Relaxed structures: CaCO3

The amount of Cu in CaCO3 was varied, by putting it in place of one Ca atom in cells of 30 and 20 atoms. In each cell the atoms and the lattice relaxed.

Cu substituting for Ca in CaCO3 (R-3c), 16.7% Cu, spin-polarized, relaxed in PBEsol (VASP):
{"group": "P-1", "cell": {"a": 6.198, "b": 7.868, "c": 8.543, "alpha": 109.24, "beta": 103.29, "gamma": 107.87}, "sites": [["C", "2i", 0.1388, 0.9196, 0.3111], ["C", "2i", 0.1623, 0.4196, 0.3426], ["C", "2i", 0.479, 0.227, 0.9932], ["Ca", "1c", 0, 0.5, 0], ["Ca", "2i", 0.3454, 0.3472, 0.6615], ["Ca", "2i", 0.3552, 0.8587, 0.674], ["Cu", "1a", 0, 0, 0], ["O", "2i", 0.0314, 0.2566, 0.7664], ["O", "2i", 0.0567, 0.32, 0.418], ["O", "2i", 0.1007, 0.3498, 0.1728], ["O", "2i", 0.2094, 0.0138, 0.2189], ["O", "2i", 0.2532, 0.0078, 0.4821], ["O", "2i", 0.2886, 0.0586, 0.9221], ["O", "2i", 0.3409, 0.5944, 0.444], ["O", "2i", 0.4181, 0.6702, 0.8375], ["O", "2i", 0.4325, 0.7168, 0.1145]]}

Cu substituting for Ca in CaCO3 (R-3c), 25% Cu, spin-polarized, relaxed in PBEsol (VASP):
{"group": "P-1", "cell": {"a": 4.75, "b": 4.962, "c": 11.286, "alpha": 78.25, "beta": 79.61, "gamma": 62.14}, "sites": [["C", "2i", 0.107, 0.1749, 0.6105], ["C", "2i", 0.354, 0.39, 0.8697], ["Ca", "1a", 0, 0, 0], ["Ca", "2i", 0.2779, 0.2182, 0.2632], ["Cu", "1h", 0.5, 0.5, 0.5], ["O", "2i", 0.0806, 0.3942, 0.8675], ["O", "2i", 0.1273, 0.9053, 0.6254], ["O", "2i", 0.1661, 0.5782, 0.3961], ["O", "2i", 0.3669, 0.643, 0.8721], ["O", "2i", 0.3675, 0.2053, 0.6088], ["O", "2i", 0.3885, 0.8687, 0.1301]]}

Cu substituting for Ca in CaCO3 (R-3c), 25% Cu, spin-polarized, relaxed in r2SCAN (VASP):
{"group": "P-1", "cell": {"a": 4.762, "b": 4.963, "c": 11.324, "alpha": 78.36, "beta": 79.48, "gamma": 61.99}, "sites": [["C", "2i", 0.1107, 0.1698, 0.6099], ["C", "2i", 0.3557, 0.3881, 0.8694], ["Ca", "1a", 0, 0, 0], ["Ca", "2i", 0.2756, 0.2212, 0.2641], ["Cu", "1h", 0.5, 0.5, 0.5], ["O", "2i", 0.0836, 0.3929, 0.8671], ["O", "2i", 0.1338, 0.8997, 0.624], ["O", "2i", 0.1636, 0.5859, 0.3957], ["O", "2i", 0.3681, 0.2029, 0.6079], ["O", "2i", 0.3684, 0.6403, 0.8719], ["O", "2i", 0.3876, 0.8704, 0.1304]]}
